Relaxed structures: Cu2Si

In Cu2Si, every Cu atom was replaced by Ca or Zn. Each began in the structure of Cu2Si, and the atoms and the lattice relaxed within its symmetry.

Cu2Si (Fm-3m), relaxed in vdW-DF3-opt1 (Quantum ESPRESSO):
{"group": "Fm-3m", "cell": {"a": 5.47}, "sites": [["Cu", "8c", 0.25, 0.25, 0.25], ["Si", "4a", 0, 0, 0]]}

Cu2Si (Fm-3m), relaxed in revTPSS (VASP):
{"group": "Fm-3m", "cell": {"a": 5.448}, "sites": [["Cu", "8c", 0.25, 0.25, 0.25], ["Si", "4a", 0, 0, 0]]}

Cu2Si (Fm-3m), relaxed in HISS (our DFT code):
{"group": "Fm-3m", "cell": {"a": 5.519}, "sites": [["Cu", "8c", 0.25, 0.25, 0.25], ["Si", "4a", 0, 0, 0]]}

Ca2Si (Fm-3m), relaxed in vdW-DF3-opt1 (Quantum ESPRESSO):
{"group": "Fm-3m", "cell": {"a": 7.081}, "sites": [["Ca", "8c", 0.25, 0.25, 0.25], ["Si", "4a", 0, 0, 0]]}

Ca2Si (Fm-3m), relaxed in HISS (our DFT code):
{"group": "Fm-3m", "cell": {"a": 7.175}, "sites": [["Ca", "8c", 0.25, 0.25, 0.25], ["Si", "4a", 0, 0, 0]]}

Zn2Si (Fm-3m), relaxed in vdW-DF3-opt1 (Quantum ESPRESSO):
{"group": "Fm-3m", "cell": {"a": 5.829}, "sites": [["Si", "4a", 0, 0, 0], ["Zn", "8c", 0.25, 0.25, 0.25]]}

Zn2Si (Fm-3m), relaxed in revTPSS (VASP):
{"group": "Fm-3m", "cell": {"a": 5.769}, "sites": [["Si", "4a", 0, 0, 0], ["Zn", "8c", 0.25, 0.25, 0.25]]}
